Relaxed structures: PtPdSe2S2

One point defect at a time was put into PtPdSe2S2: S vacancy; Pt-on-Pd antisite. The perfect cell has 24 atoms. Its lattice was held, and the atoms relaxed.

A neutral S vacancy in PtPdSe2S2 (P21/c), 24-atom cell, relaxed in LDA (VASP):
23
Lattice="-0.0837 5.4975 5.6281 -0.0837 -5.4975 5.6281 7.6575 0 5.5137" pbc="T T T"
S 0.378 -0.598 3.638
Se 4.683 -0.631 4.837
Pt 7.6 0.09 5.636
Se 3.074 0.554 6.117
S 0.496 3.432 6.44
Se 4.586 -2.259 7.634
Se 4.829 3.348 7.583
S 6.873 0.618 7.769
Pd 3.996 -0.002 8.255
Pt 7.492 -2.707 8.417
Pt 7.169 2.797 8.517
Se 3.122 2.175 8.837
Se 2.948 -3.381 8.949
S 0.229 -0.62 9.182
Se 4.69 -0.587 10.483
S 6.998 -3.184 10.652
S 7.008 2.142 10.674
Pd 4.001 -2.85 11.04
Pd 3.752 2.697 11.063
Pt 7.254 -0.046 11.244
Se 2.91 0.507 11.705
S 6.791 0.649 13.431
Pd 3.818 -0.003 13.878

A neutral Pt-on-Pd antisite in PtPdSe2S2 (P21/c), 24-atom cell, relaxed in LDA (VASP):
24
Lattice="-0.0837 5.4975 5.6281 -0.0837 -5.4975 5.6281 7.6575 0 5.5137" pbc="T T T"
Pt 0 0 0
Pt -0.042 -2.749 2.814
Pd 3.829 0 2.757
Pt -0.042 2.749 2.814
S 0.546 -0.606 3.472
Se 4.6 -0.569 4.94
Pt 3.787 -2.749 5.571
Pt -0.084 0 5.628
Pd 3.787 2.749 5.571
Se 2.944 0.585 6.216
S 0.494 -2.146 6.284
S 0.51 3.356 6.289
S 7.029 0.604 7.67
Se 4.586 3.329 7.742
Se 4.566 -2.182 7.755
Pd 3.745 0 8.385
Se 2.904 -3.329 9.028
Se 2.924 2.182 9.015
S 0.461 -0.604 9.1
S 6.98 -3.356 10.481
S 6.996 2.146 10.486
Se 4.546 -0.585 10.554
Se 2.89 0.569 11.83
S 6.944 0.606 13.298
